Relaxed structures: TiCl3

One point defect at a time was put into TiCl3: Cl vacancy (site 1 of 3); Cl vacancy (site 3 of 3). The perfect cell has 32 atoms. Its lattice was held, and the atoms relaxed.

TiCl3 (C2/c), spin-polarized, relaxed in r2SCAN+D3(BJ)-ATM:
{"group": "C2/c", "cell": {"a": 5.958, "b": 10.397, "c": 11.842, "beta": 90.11}, "sites": [["Cl", "8f", 0.1579, 0.1649, 0.861], ["Cl", "8f", 0.1701, 0.1632, 0.3717], ["Cl", "8f", 0.1701, 0.4926, 0.8718], ["Ti", "4e", 0, 0.0119, 0.25], ["Ti", "4e", 0, 0.3416, 0.75]]}

A neutral Cl vacancy (site 1 of 3) in TiCl3 (C2/c), 32-atom cell, spin-polarized, relaxed in r2SCAN+D3(BJ):
31
Lattice="-5.948 0 -0.0197 -2.974 5.1908 -0.0098 0.0359 0 -23.5223" pbc="T T T"
Cl -7.818 3.456 -22.078
Cl -4.851 4.954 -22.111
Ti -5.953 3.639 -20.465
Ti -3.044 4.847 -20.525
Cl -0.958 1.671 -19.428
Cl -4.063 0.066 -19.201
Cl -4.079 3.398 -19.007
Cl -1.993 0.079 -16.138
Cl -4.973 1.698 -16.135
Cl -2.069 3.48 -16.013
Ti -0.043 0.106 -14.681
Ti -3.013 1.661 -14.692
Cl -3.957 3.477 -13.357
Cl -4.014 0.075 -13.266
Cl -1.042 1.692 -13.254
Cl -7.891 3.511 -10.282
Cl -4.914 5.127 -10.269
Cl -4.974 1.726 -10.18
Ti -5.921 3.545 -8.842
Ti -2.937 5.098 -8.832
Cl -6.857 1.727 -7.524
Cl -3.96 3.507 -7.4
Cl -6.934 5.138 -7.405
Cl -1.883 0.101 -4.398
Cl -4.855 1.717 -4.409
Cl -7.882 3.502 -4.32
Ti -5.856 0.133 -2.983
Ti -2.882 1.685 -2.971
Cl -3.832 3.503 -1.661
Cl -3.912 0.109 -1.517
Cl -6.875 1.718 -1.532

A neutral Cl vacancy (site 1 of 3) in TiCl3 (C2/c), 32-atom cell, spin-polarized, relaxed in rVV10:
31
Lattice="-5.9941 0 -0.0233 -2.9971 5.2323 -0.0116 0.0213 0 -23.3442" pbc="T T T"
Cl -7.894 3.526 -21.947
Cl -4.895 5.065 -21.937
Ti -6.053 3.714 -20.336
Ti -3.055 4.882 -20.324
Cl -0.963 1.683 -19.277
Cl -4.116 0.037 -18.952
Cl -4.116 3.328 -18.95
Cl -2.019 0.066 -16.062
Cl -5.029 1.726 -16.047
Cl -2.081 3.503 -15.947
Ti -6.037 0.109 -14.605
Ti -3.037 1.661 -14.596
Cl -3.994 3.5 -13.263
Cl -4.049 0.052 -13.158
Cl -1.055 1.717 -13.141
Cl -7.957 3.525 -10.238
Cl -4.958 5.179 -10.227
Cl -5.019 1.74 -10.115
Ti -5.974 3.582 -8.78
Ti -2.974 5.127 -8.769
Cl -6.926 1.74 -7.446
Cl -3.989 3.528 -7.322
Cl -6.986 5.181 -7.332
Cl -1.904 0.086 -4.38
Cl -4.898 1.747 -4.396
Cl -7.947 3.532 -4.289
Ti -5.912 0.144 -2.953
Ti -2.914 1.692 -2.94
Cl -3.881 3.531 -1.607
Cl -3.94 0.106 -1.47
Cl -6.924 1.745 -1.49

A neutral Cl vacancy (site 1 of 3) in TiCl3 (C2/c), 32-atom cell, spin-polarized, relaxed in r2SCAN+D3(BJ)-ATM:
31
Lattice="-5.9575 0 -0.0202 -2.9787 5.1985 -0.0101 0.0342 0 -23.684" pbc="T T T"
Cl -4.857 4.945 -22.257
Cl -7.827 3.46 -22.221
Ti -3.053 4.849 -20.666
Ti -5.961 3.641 -20.602
Cl -0.96 1.671 -19.571
Cl -4.073 0.067 -19.345
Cl -4.092 3.411 -19.133
Cl -2 0.086 -16.235
Cl -4.983 1.7 -16.235
Cl -2.081 3.488 -16.111
Ti -0.048 0.109 -14.781
Ti -3.024 1.668 -14.792
Cl -3.965 3.486 -13.454
Cl -4.027 0.083 -13.365
Cl -1.05 1.694 -13.352
Cl -7.9 3.523 -10.341
Cl -4.921 5.133 -10.332
Cl -4.986 1.731 -10.243
Ti -5.925 3.55 -8.903
Ti -2.946 5.109 -8.893
Cl -6.864 1.731 -7.584
Cl -3.969 3.517 -7.458
Cl -6.947 5.141 -7.468
Cl -1.882 0.103 -4.42
Cl -4.859 1.713 -4.433
Cl -7.897 3.505 -4.347
Ti -5.862 0.129 -3.005
Ti -2.885 1.687 -2.994
Cl -3.831 3.505 -1.683
Cl -6.887 1.715 -1.557
Cl -3.918 0.109 -1.542

A neutral Cl vacancy (site 3 of 3) in TiCl3 (C2/c), 32-atom cell, spin-polarized, relaxed in r2SCAN+D3(BJ):
31
Lattice="-5.948 0 -0.0197 -2.974 5.1908 -0.0098 0.0359 0 -23.5223" pbc="T T T"
Cl -4.933 5.067 -22.057
Cl -4.99 1.667 -21.959
Cl -1.963 3.447 -22.041
Ti -5.936 3.484 -20.63
Ti -2.961 5.038 -20.619
Cl -0.931 1.665 -19.283
Cl -3.993 3.462 -19.166
Cl -6.95 5.078 -19.196
Cl -4.792 1.526 -16.225
Cl -2.02 3.37 -16.163
Ti -8.585 5.092 -14.659
Ti -3.122 1.836 -14.561
Cl -0.953 1.678 -13.527
Cl -3.979 3.596 -13.319
Cl -3.857 0.087 -13.112
Cl -4.997 1.802 -10.254
Cl -1.934 0.019 -10.238
Cl -7.886 3.582 -10.148
Ti -0.058 0.119 -8.791
Ti -5.852 3.484 -8.814
Cl -3.977 0.013 -7.462
Cl -6.881 1.783 -7.393
Cl -3.987 3.563 -7.38
Cl -1.971 0.056 -4.385
Cl -4.941 1.684 -4.394
Cl -2.047 3.465 -4.266
Ti -5.964 0.093 -2.96
Ti -2.988 1.646 -2.949
Cl -3.932 3.463 -1.614
Cl -3.991 0.063 -1.521
Cl -1.017 1.676 -1.51

A neutral Cl vacancy (site 3 of 3) in TiCl3 (C2/c), 32-atom cell, spin-polarized, relaxed in rVV10:
31
Lattice="-5.9941 0 -0.0233 -2.9971 5.2323 -0.0116 0.0213 0 -23.3442" pbc="T T T"
Cl -2.001 3.458 -21.889
Cl -4.99 5.122 -21.909
Cl -5.047 1.68 -21.789
Ti -6.009 3.52 -20.466
Ti -3.01 5.07 -20.451
Cl -0.974 1.678 -19.089
Cl -4.038 3.483 -18.983
Cl -7.014 5.131 -19.019
Cl -4.879 1.566 -16.101
Cl -2.055 3.413 -16.071
Ti -3.163 1.906 -14.462
Ti -8.661 5.113 -14.527
Cl -0.97 1.686 -13.417
Cl -4.014 3.628 -13.152
Cl -3.84 0.061 -13.065
Cl -1.96 0.035 -10.194
Cl -5.024 1.812 -10.222
Cl -7.954 3.594 -10.13
Ti -5.894 3.497 -8.764
Ti -0.07 0.112 -8.737
Cl -4.009 0.008 -7.413
Cl -6.951 1.8 -7.327
Cl -4.004 3.574 -7.315
Cl -1.993 0.049 -4.377
Cl -4.983 1.701 -4.391
Cl -2.049 3.492 -4.262
Ti -6.003 0.104 -2.943
Ti -3.004 1.648 -2.929
Cl -3.962 3.491 -1.599
Cl -4.022 0.051 -1.481
Cl -1.022 1.703 -1.471

A neutral Cl vacancy (site 3 of 3) in TiCl3 (C2/c), 32-atom cell, spin-polarized, relaxed in r2SCAN+D3(BJ)-ATM:
31
Lattice="-5.9575 0 -0.0202 -2.9787 5.1985 -0.0101 0.0342 0 -23.684" pbc="T T T"
Cl -1.964 3.456 -22.186
Cl -4.939 5.071 -22.202
Cl -5.001 1.669 -22.107
Ti -5.945 3.487 -20.775
Ti -2.965 5.047 -20.763
Cl -0.928 1.667 -19.428
Cl -3.999 3.468 -19.313
Cl -6.963 5.081 -19.342
Cl -4.794 1.519 -16.329
Cl -2.029 3.372 -16.265
Ti -8.596 5.099 -14.759
Ti -3.129 1.834 -14.658
Cl -0.956 1.679 -13.63
Cl -3.986 3.602 -13.421
Cl -3.871 0.095 -13.196
Cl -1.936 0.017 -10.299
Cl -5.01 1.807 -10.312
Cl -7.898 3.592 -10.206
Ti -0.059 0.121 -8.851
Ti -5.864 3.493 -8.873
Cl -3.987 0.013 -7.519
Cl -6.889 1.787 -7.451
Cl -3.999 3.575 -7.438
Cl -1.973 0.06 -4.406
Cl -4.948 1.683 -4.415
Cl -2.055 3.471 -4.287
Ti -5.975 0.092 -2.981
Ti -2.994 1.651 -2.97
Cl -3.937 3.469 -1.633
Cl -4.001 0.068 -1.541
Cl -1.022 1.675 -1.53
